Relaxed structures: AgCd2GaS4

In AgCd2GaS4, every Cd atom was replaced by Mg, Zn or Hg. Each began in the structure of AgCd2GaS4, and the atoms and the lattice relaxed within its symmetry.

AgZn2GaS4 (Pmn21), relaxed in r2SCAN (VASP):
{"group": "Pmn2_1", "cell": {"a": 7.797, "b": 6.618, "c": 6.361}, "sites": [["Ag", "2a", 0, 0.66, 0.481], ["Ga", "2a", 0, 0.3202, 0.9913], ["S", "2a", 0, 0.3034, 0.6317], ["S", "2a", 0, 0.654, 0.0863], ["S", "4b", 0.2354, 0.1615, 0.1224], ["Zn", "4b", 0.2491, 0.8325, 0.9903]]}

AgZn2GaS4 (Pmn21), relaxed in PBEsol (VASP):
{"group": "Pmn2_1", "cell": {"a": 7.729, "b": 6.583, "c": 6.315}, "sites": [["Ag", "2a", 0, 0.6585, 0.4819], ["Ga", "2a", 0, 0.3218, 0.9914], ["S", "2a", 0, 0.3065, 0.6293], ["S", "2a", 0, 0.656, 0.0904], ["S", "4b", 0.2384, 0.1628, 0.1213], ["Zn", "4b", 0.2491, 0.8334, 0.99]]}

AgHg2GaS4 (Pmn21), relaxed in r2SCAN (VASP) (doubtful):
{"group": "Pmn2_1", "cell": {"a": 8.171, "b": 6.97, "c": 6.681}, "sites": [["Ag", "2a", 0, 0.6568, 0.4938], ["Ga", "2a", 0, 0.3206, 0.992], ["Hg", "4b", 0.2457, 0.8208, 0.9829], ["S", "2a", 0, 0.3232, 0.6502], ["S", "2a", 0, 0.6288, 0.1124], ["S", "4b", 0.2346, 0.1751, 0.1007]]}

AgHg2GaS4 (Pmn21), relaxed in PBEsol (VASP):
{"group": "Pmn2_1", "cell": {"a": 8.073, "b": 6.93, "c": 6.621}, "sites": [["Ag", "2a", 0, 0.655, 0.4927], ["Ga", "2a", 0, 0.323, 0.9922], ["Hg", "4b", 0.2461, 0.8242, 0.9839], ["S", "2a", 0, 0.3265, 0.6471], ["S", "2a", 0, 0.632, 0.115], ["S", "4b", 0.2381, 0.1765, 0.1005]]}

AgHg2GaS4 (Pmn21), relaxed in SCAN (VASP):
{"group": "Pmn2_1", "cell": {"a": 8.121, "b": 6.961, "c": 6.65}, "sites": [["Ag", "2a", 0, 0.6584, 0.4928], ["Ga", "2a", 0, 0.3214, 0.9921], ["Hg", "4b", 0.2469, 0.8226, 0.9842], ["S", "2a", 0, 0.3267, 0.6481], ["S", "2a", 0, 0.6303, 0.1117], ["S", "4b", 0.2349, 0.1738, 0.1013]]}

AgZn2GaS4 (Pmn21), held on the lattice of AgCd2GaS4, relaxed in r2SCAN (VASP):
{"group": "Pmn2_1", "cell": {"a": 8.175, "b": 6.929, "c": 6.635}, "sites": [["Ag", "2a", 0, 0.6582, 0.4831], ["Ga", "2a", 0, 0.3183, 0.9908], ["S", "2a", 0, 0.2992, 0.6343], ["S", "2a", 0, 0.6495, 0.0825], ["S", "4b", 0.2309, 0.1609, 0.1212], ["Zn", "4b", 0.2492, 0.8341, 0.9914]]}

AgZn2GaS4 (Pmn21), held on the lattice of AgCd2GaS4, relaxed in PBEsol (VASP):
{"group": "Pmn2_1", "cell": {"a": 8.067, "b": 6.887, "c": 6.579}, "sites": [["Ag", "2a", 0, 0.6583, 0.4847], ["Ga", "2a", 0, 0.3204, 0.9911], ["S", "2a", 0, 0.3053, 0.6311], ["S", "2a", 0, 0.6519, 0.0887], ["S", "4b", 0.235, 0.1618, 0.1199], ["Zn", "4b", 0.2495, 0.8336, 0.9902]]}
